TiAl3O6 (R3)

This crystal was modelled from In2O3 (R-3c) by replacing In by Al, then replacing 25% of the Al by Ti in an ordered pattern.

Method
The DFT code relaxed the cell in PBEsol, with the DFT code's soft PAW datasets, plane waves to 420 eV, Gaussian smearing of 0.1 eV. A copy was also relaxed with the machine-learned potential MACE-MPA-0.

Computing times, on virtual CPUs of a shared Intel Xeon (Granite Rapids) server
Method | k-points | One run
PBEsol | 8×8×8 | 1.8 min on 2 CPUs
MACE-MPA-0 | n/a | under 1 s on 1 CPU
One run is the wall time to compute the 10-atom cell from scratch, at fixed geometry with those k-points, plus any analysis of its bands, orbitals and charges, which differs between methods.

The density of states is a broadened average over interpolated bands, and can be 20% or more from the value at the Fermi level itself. PBEsol often misses the gap of magnetic compounds like this one. Bulk TiAl3O6 was computed with parallel spins. At its relaxed geometry under PBEsol, the lower of two antiparallel starts ends within 15 meV per magnetic atom, so the true order is left open.

Structure
data_TiAl3O6
_symmetry_space_group_name_H-M 'R3'
_symmetry_Int_Tables_number 146
_cell_length_a 4.872
_cell_length_b 4.872
_cell_length_c 13.222
_cell_angle_alpha 90
_cell_angle_beta 90
_cell_angle_gamma 120
loop_
_atom_site_label
_atom_site_fract_x
_atom_site_fract_y
_atom_site_fract_z
O1 0.3099 0.3152 0.2472
O2 0.3591 0.0495 0.0845
Ti1 0 0 0.3569
Al1 0 0 0.1496
Al2 0 0 0.6472
Al3 0 0 0.8514

Stability
At 0 K, MACE-MPA-0 finds no imaginary vibration in a supercell of 80 atoms. Its PBEsol energy of mixing from Al2O3 and Ti2O3 in the R-3c structure is +102 meV/atom.

Properties
Property | PBEsol | MACE-MPA-0
Formation energy (eV/atom) | −2.974 | −3.068
Spin moment per atom (μB) | 0.10 | n/a
Volume per atom (Å³) | 9.06 | 9.17
Bulk modulus (GPa) | n/a | 215
Density of states within 0.4 eV of E_F (states/eV per atom) | 0.34 | n/a

It has no band gap in PBEsol, and the states at the Fermi level are mainly Ti d.